Relaxed structures: Ta2W2Cu

In Ta2W2Cu, every Cu atom was replaced by Al, Co or Ir. Each began in the structure of Ta2W2Cu, and the atoms and the lattice relaxed within its symmetry.

Ta2W2Cu (I4/mmm), relaxed in MS-B86bl (VASP):
{"group": "I4/mmm", "cell": {"a": 3.198, "c": 15.436}, "sites": [["Cu", "2a", 0, 0, 0], ["Ta", "4e", 0, 0, 0.4049], ["W", "4e", 0, 0, 0.2004]]}

Ta2W2Cu (I4/mmm), relaxed in r2SCAN+rVV10 (our DFT code):
{"group": "I4/mmm", "cell": {"a": 3.198, "c": 15.441}, "sites": [["Cu", "2a", 0, 0, 0], ["Ta", "4e", 0, 0, 0.405], ["W", "4e", 0, 0, 0.2004]]}

Ta2W2Cu (I4/mmm), relaxed in HISS (our DFT code):
{"group": "I4/mmm", "cell": {"a": 3.174, "c": 15.809}, "sites": [["Cu", "2a", 0, 0, 0], ["Ta", "4e", 0, 0, 0.404], ["W", "4e", 0, 0, 0.202]]}

Ta2W2Cu (I4/mmm), relaxed in optB88-vdW (SIESTA):
{"group": "I4/mmm", "cell": {"a": 3.225, "c": 15.528}, "sites": [["Cu", "2a", 0, 0, 0], ["Ta", "4e", 0, 0, 0.405], ["W", "4e", 0, 0, 0.2]]}

Ta2W2Al (I4/mmm), relaxed in PBEsol (our DFT code):
{"group": "I4/mmm", "cell": {"a": 3.291, "c": 15.091}, "sites": [["Al", "2a", 0, 0, 0], ["Ta", "4e", 0, 0, 0.399], ["W", "4e", 0, 0, 0.197]]}

Ta2W2Al (I4/mmm), relaxed in r2SCAN+rVV10 (our DFT code):
{"group": "I4/mmm", "cell": {"a": 3.301, "c": 15.118}, "sites": [["Al", "2a", 0, 0, 0], ["Ta", "4e", 0, 0, 0.3991], ["W", "4e", 0, 0, 0.1972]]}

Ta2W2Al (I4/mmm), relaxed in HSE06 (our DFT code):
{"group": "I4/mmm", "cell": {"a": 3.31, "c": 15.123}, "sites": [["Al", "2a", 0, 0, 0], ["Ta", "4e", 0, 0, 0.3986], ["W", "4e", 0, 0, 0.1971]]}

Ta2W2Co (I4/mmm), spin-polarized, not the ground state, relaxed in r2SCAN+rVV10 (our DFT code):
{"group": "I4/mmm", "cell": {"a": 3.158, "c": 15.728}, "sites": [["Co", "2a", 0, 0, 0], ["Ta", "4e", 0, 0, 0.4051], ["W", "4e", 0, 0, 0.2013]]}

Ta2W2Ir (I4/mmm), relaxed in MS-B86bl (VASP):
{"group": "I4/mmm", "cell": {"a": 3.221, "c": 15.642}, "sites": [["Ir", "2a", 0, 0, 0], ["Ta", "4e", 0, 0, 0.4016], ["W", "4e", 0, 0, 0.2013]]}

Ta2W2Ir (I4/mmm), relaxed in r2SCAN+rVV10 (our DFT code):
{"group": "I4/mmm", "cell": {"a": 3.222, "c": 15.663}, "sites": [["Ir", "2a", 0, 0, 0], ["Ta", "4e", 0, 0, 0.4013], ["W", "4e", 0, 0, 0.2013]]}

Ta2W2Ir (I4/mmm), relaxed in HISS (our DFT code):
{"group": "I4/mmm", "cell": {"a": 3.219, "c": 15.649}, "sites": [["Ir", "2a", 0, 0, 0], ["Ta", "4e", 0, 0, 0.4011], ["W", "4e", 0, 0, 0.2011]]}

Ta2W2Ir (I4/mmm), relaxed in optB88-vdW (SIESTA):
{"group": "I4/mmm", "cell": {"a": 3.248, "c": 15.795}, "sites": [["Ir", "2a", 0, 0, 0], ["Ta", "4e", 0, 0, 0.401], ["W", "4e", 0, 0, 0.2012]]}

Ta2W2Al (I4/mmm), held on the lattice of Ta2W2Cu, relaxed in r2SCAN (our DFT code):
{"group": "I4/mmm", "cell": {"a": 3.206, "c": 15.494}, "sites": [["Al", "2a", 0, 0, 0], ["Ta", "4e", 0, 0, 0.399], ["W", "4e", 0, 0, 0.1978]]}

Ta2W2Al (I4/mmm), held on the lattice of Ta2W2Cu, relaxed in PBEsol (our DFT code):
{"group": "I4/mmm", "cell": {"a": 3.195, "c": 15.352}, "sites": [["Al", "2a", 0, 0, 0], ["Ta", "4e", 0, 0, 0.3992], ["W", "4e", 0, 0, 0.1977]]}

Ta2W2Al (I4/mmm), held on the lattice of Ta2W2Cu, relaxed in r2SCAN+rVV10 (our DFT code):
{"group": "I4/mmm", "cell": {"a": 3.198, "c": 15.441}, "sites": [["Al", "2a", 0, 0, 0], ["Ta", "4e", 0, 0, 0.3992], ["W", "4e", 0, 0, 0.1979]]}

Ta2W2Al (I4/mmm), held on the lattice of Ta2W2Cu, relaxed in HSE06 (our DFT code):
{"group": "I4/mmm", "cell": {"a": 3.189, "c": 15.725}, "sites": [["Al", "2a", 0, 0, 0], ["Ta", "4e", 0, 0, 0.3981], ["W", "4e", 0, 0, 0.1983]]}
